Relaxed structures: La2Pd6Sn

Films of La2Pd6Sn with (10-11) faces were cut to different thicknesses. Each has the bulk's composition, and bare surfaces. Indices refer to the conventional cell of the ordered crystal (P-3m1). The in-plane lattice was held at the bulk's, and all atoms relaxed.

La2Pd6Sn (P-3m1), relaxed in PBEsol:
{"group": "P-3m1", "cell": {"a": 5.735, "c": 6.136}, "sites": [["La", "2d", "1/3", "2/3", 0.1952], ["Pd", "6i", 0.1739, 0.3477, 0.6772], ["Sn", "1a", 0, 0, 0]]}

La2Pd6Sn (P-3m1), relaxed in r2SCAN+D3(BJ)-ATM:
{"group": "P-3m1", "cell": {"a": 5.783, "c": 6.149}, "sites": [["La", "2d", "1/3", "2/3", 0.193], ["Pd", "6i", 0.1742, 0.3484, 0.6784], ["Sn", "1a", 0, 0, 0]]}

The (10-11) surface of La2Pd6Sn (P-3m1), 3.9 Å film, relaxed in r2SCAN:
9
Lattice="5.8021 0 0 -2.901 7.9645 0 0 0 16.6336" pbc="T T F"
La 0 6.729 6.785
Pd 2.901 6.706 7.214
Pd 1.359 1.135 7.641
Pd 4.443 1.135 7.641
Sn 2.901 3.151 8.317
Pd -1.359 5.168 8.993
Pd 1.359 5.168 8.993
Pd 0 7.561 9.419
La 2.901 7.538 9.849

The (10-11) surface of La2Pd6Sn (P-3m1), 3.9 Å film, relaxed in PBEsol:
9
Lattice="5.7347 0 0 -2.8673 7.894 0 0 0 16.6336" pbc="T T F"
La 0 6.642 6.793
Pd 2.867 6.641 7.22
Pd 1.351 1.106 7.642
Pd 4.384 1.106 7.642
Sn 2.867 3.124 8.317
Pd -1.351 5.141 8.992
Pd 1.351 5.141 8.992
Pd 0 7.5 9.414
La 2.867 7.5 9.841

The (10-11) surface of La2Pd6Sn (P-3m1), 3.9 Å film, relaxed in r2SCAN+D3(BJ)-ATM:
9
Lattice="5.7835 0 0 -2.8917 7.9308 0 0 0 16.6336" pbc="T T F"
La 0 6.666 6.79
Pd 2.892 6.662 7.219
Pd 1.355 1.13 7.621
Pd 4.428 1.13 7.621
Sn 2.892 3.138 8.317
Pd -1.355 5.146 9.013
Pd 1.355 5.146 9.013
Pd 0 7.545 9.415
La 2.892 7.541 9.844

The (10-11) surface of La2Pd6Sn (P-3m1), 7.7 Å film, relaxed in r2SCAN:
18
Lattice="5.8021 0 0 -2.901 7.9645 0 0 0 20.4947" pbc="T T F"
La 0 7.4 6.921
Pd 2.901 7.193 7.422
Sn 2.901 2.877 7.75
Pd -1.393 5.002 8.048
Pd 1.393 5.002 8.048
Pd 1.448 0.976 8.886
Pd 4.355 0.976 8.886
Pd 0 6.648 9.894
La 0 3.253 10.191
La 2.901 6.201 10.303
Pd 2.901 2.807 10.601
Pd 1.448 0.514 11.608
Pd 4.355 0.514 11.608
Pd -1.508 4.452 12.447
Pd 1.508 4.452 12.447
Sn 0 6.577 12.745
Pd 0 2.261 13.073
La 2.901 2.055 13.574

The (10-11) surface of La2Pd6Sn (P-3m1), 7.7 Å film, relaxed in PBEsol:
18
Lattice="5.7347 0 0 -2.8673 7.894 0 0 0 20.4947" pbc="T T F"
La 0 7.292 6.952
Pd 2.867 7.104 7.432
Sn 2.867 2.827 7.763
Pd -1.382 4.941 8.092
Pd 1.382 4.941 8.092
Pd 1.429 0.94 8.897
Pd 4.306 0.94 8.897
Pd 0 6.588 9.911
La 0 3.204 10.194
La 2.867 6.167 10.301
Pd 2.867 2.782 10.583
Pd 1.429 0.536 11.598
Pd 4.306 0.536 11.598
Pd -1.485 4.43 12.403
Pd 1.485 4.43 12.403
Sn 0 6.544 12.732
Pd 0 2.266 13.063
La 2.867 2.078 13.542

The (10-11) surface of La2Pd6Sn (P-3m1), 7.7 Å film, relaxed in r2SCAN+D3(BJ)-ATM:
18
Lattice="5.7835 0 0 -2.8917 7.9308 0 0 0 20.4947" pbc="T T F"
La 0 7.349 6.923
Pd 2.892 7.147 7.423
Sn 2.892 2.846 7.724
Pd -1.389 4.963 8.067
Pd 1.389 4.963 8.067
Pd 1.442 0.961 8.888
Pd 4.341 0.961 8.888
Pd 0 6.609 9.914
La 0 3.231 10.186
La 2.892 6.183 10.309
Pd 2.892 2.805 10.581
Pd 1.442 0.523 11.607
Pd 4.341 0.523 11.607
Pd -1.503 4.452 12.428
Pd 1.503 4.452 12.428
Sn 0 6.568 12.771
Pd 0 2.267 13.071
La 2.892 2.065 13.572

The (10-11) surface of La2Pd6Sn (P-3m1), 11.6 Å film, relaxed in r2SCAN:
27
Lattice="5.8021 0 0 -2.901 7.9645 0 0 0 24.3557" pbc="T T F"
La 0 7.485 6.827
Pd 2.901 7.225 7.418
Sn 2.901 2.9 7.794
Pd -1.376 5.005 7.948
Pd 1.376 5.005 7.948
Pd 1.425 1.033 8.883
Pd 4.378 1.033 8.883
Pd 0 6.746 9.616
La 2.901 6.067 10.213
La 0 3.189 10.314
Pd 2.901 2.736 10.731
Pd 1.392 0.464 11.628
Pd 4.41 0.464 11.628
Sn 0 6.303 12.178
Pd -1.509 4.178 12.727
Pd 1.509 4.178 12.727
Pd 0 1.905 13.624
La 2.901 1.452 14.042
La 2.901 6.539 14.143
Pd 0 5.859 14.74
Pd 1.477 3.608 15.473
Pd 4.326 3.608 15.473
Pd -1.376 7.6 16.408
Pd 1.376 7.6 16.408
Sn 0 1.742 16.562
Pd 2.901 5.381 16.937
La 0 5.12 17.528

The (10-11) surface of La2Pd6Sn (P-3m1), 11.6 Å film, relaxed in PBEsol:
27
Lattice="5.7347 0 0 -2.8673 7.894 0 0 0 24.3557" pbc="T T F"
La 0 7.423 6.868
Pd 2.867 7.18 7.442
Sn 2.867 2.892 7.854
Pd -1.364 4.988 7.984
Pd 1.364 4.988 7.984
Pd 1.405 1.027 8.915
Pd 4.33 1.027 8.915
Pd 0 6.702 9.641
La 2.867 6.031 10.231
La 0 3.169 10.33
Pd 2.867 2.715 10.742
Pd 1.378 0.474 11.631
Pd 4.357 0.474 11.631
Sn 0 6.247 12.178
Pd -1.49 4.126 12.725
Pd 1.49 4.126 12.725
Pd 0 1.885 13.614
La 2.867 1.431 14.026
La 2.867 6.463 14.124
Pd 0 5.792 14.714
Pd 1.463 3.573 15.44
Pd 4.272 3.573 15.44
Pd -1.364 7.506 16.371
Pd 1.364 7.506 16.371
Sn 0 1.708 16.502
Pd 2.867 5.315 16.913
La 0 5.071 17.487

The (10-11) surface of La2Pd6Sn (P-3m1), 11.6 Å film, relaxed in r2SCAN+D3(BJ)-ATM:
27
Lattice="5.7835 0 0 -2.8917 7.9308 0 0 0 24.3557" pbc="T T F"
La 0 7.412 6.839
Pd 2.892 7.157 7.453
Sn 2.892 2.847 7.725
Pd -1.371 4.941 7.995
Pd 1.371 4.941 7.995
Pd 1.416 1.028 8.883
Pd 4.368 1.028 8.883
Pd 0 6.723 9.623
La 2.892 6.026 10.243
La 0 3.17 10.325
Pd 2.892 2.733 10.719
Pd 1.388 0.467 11.624
Pd 4.395 0.467 11.624
Sn 0 6.276 12.178
Pd -1.504 4.154 12.732
Pd 1.504 4.154 12.732
Pd 0 1.889 13.637
La 2.892 1.451 14.031
La 2.892 6.526 14.113
Pd 0 5.83 14.733
Pd 1.476 3.594 15.473
Pd 4.307 3.594 15.473
Pd -1.371 7.612 16.361
Pd 1.371 7.612 16.361
Sn 0 1.775 16.631
Pd 2.892 5.396 16.903
La 0 5.141 17.516

The (10-11) surface of La2Pd6Sn (P-3m1), 15.4 Å film, relaxed in r2SCAN:
36
Lattice="5.8021 0 0 -2.901 7.9645 0 0 0 28.2168" pbc="T T F"
La 0 7.464 6.822
Pd 2.901 7.211 7.4
Sn 2.901 2.889 7.771
Pd -1.377 4.999 7.934
Pd 1.377 4.999 7.934
Pd 1.424 1.019 8.848
Pd 4.378 1.019 8.848
Pd 0 6.714 9.652
La 0 3.227 10.242
La 2.901 6.058 10.218
Pd 2.901 2.727 10.7
Pd 1.392 0.427 11.552
Pd 4.41 0.427 11.552
Sn 0 6.321 12.269
Pd -1.514 4.186 12.692
Pd 1.514 4.186 12.692
Pd 0 1.955 13.375
La 2.901 1.46 13.917
La 2.901 6.333 14.3
Pd 0 5.838 14.842
Pd 1.514 3.606 15.525
Pd 4.288 3.606 15.525
Sn 0 1.472 15.947
Pd -1.392 7.366 16.665
Pd 1.392 7.366 16.665
Pd 2.901 5.066 17.516
La 2.901 1.735 17.999
La 0 4.565 17.975
Pd 0 1.078 18.565
Pd -1.424 6.774 19.369
Pd 1.424 6.774 19.369
Pd 1.377 2.794 20.283
Pd 4.425 2.794 20.283
Sn 2.901 4.904 20.446
Pd 2.901 0.582 20.817
La 0 0.329 21.395

The (10-11) surface of La2Pd6Sn (P-3m1), 15.4 Å film, relaxed in PBEsol:
36
Lattice="5.7347 0 0 -2.8673 7.894 0 0 0 28.2168" pbc="T T F"
La 0 7.404 6.883
Pd 2.867 7.168 7.443
Sn 2.867 2.885 7.843
Pd -1.365 4.983 7.996
Pd 1.365 4.983 7.996
Pd 1.404 1.02 8.898
Pd 4.331 1.02 8.898
Pd 0 6.682 9.692
La 0 3.218 10.284
La 2.867 6.031 10.254
Pd 2.867 2.722 10.73
Pd 1.377 0.454 11.573
Pd 4.357 0.454 11.573
Sn 0 6.285 12.285
Pd -1.495 4.156 12.712
Pd 1.495 4.156 12.712
Pd 0 1.954 13.387
La 2.867 1.454 13.92
La 2.867 6.27 14.297
Pd 0 5.769 14.829
Pd 1.495 3.567 15.505
Pd 4.24 3.567 15.505
Sn 0 1.439 15.932
Pd -1.377 7.269 16.643
Pd 1.377 7.269 16.643
Pd 2.867 5.001 17.487
La 0 4.506 17.933
La 2.867 1.693 17.963
Pd 0 1.042 18.524
Pd -1.404 6.704 19.319
Pd 1.404 6.704 19.319
Pd 1.365 2.74 20.221
Pd 4.369 2.74 20.221
Sn 2.867 4.839 20.374
Pd 2.867 0.555 20.774
La 0 0.32 21.334

The (10-11) surface of La2Pd6Sn (P-3m1), 15.4 Å film, relaxed in r2SCAN+D3(BJ)-ATM:
36
Lattice="5.7835 0 0 -2.8917 7.9308 0 0 0 28.2168" pbc="T T F"
La 0 7.408 6.834
Pd 2.892 7.157 7.427
Sn 2.892 2.85 7.749
Pd -1.372 4.95 7.965
Pd 1.372 4.95 7.965
Pd 1.417 1.005 8.864
Pd 4.366 1.005 8.864
Pd 0 6.677 9.666
La 2.892 6.015 10.244
La 0 3.206 10.257
Pd 2.892 2.712 10.705
Pd 1.388 0.421 11.559
Pd 4.395 0.421 11.559
Sn 0 6.285 12.275
Pd -1.512 4.161 12.699
Pd 1.512 4.161 12.699
Pd 0 1.939 13.376
La 2.892 1.436 13.93
La 2.892 6.324 14.287
Pd 0 5.821 14.841
Pd 1.512 3.599 15.518
Pd 4.272 3.599 15.518
Sn 0 1.475 15.942
Pd -1.388 7.339 16.658
Pd 1.388 7.339 16.658
Pd 2.892 5.047 17.512
La 2.892 1.745 17.972
La 0 4.554 17.96
Pd 0 1.083 18.551
Pd -1.417 6.754 19.353
Pd 1.417 6.754 19.353
Pd 1.372 2.809 20.252
Pd 4.412 2.809 20.252
Sn 2.892 4.91 20.468
Pd 2.892 0.602 20.79
La 0 0.352 21.382
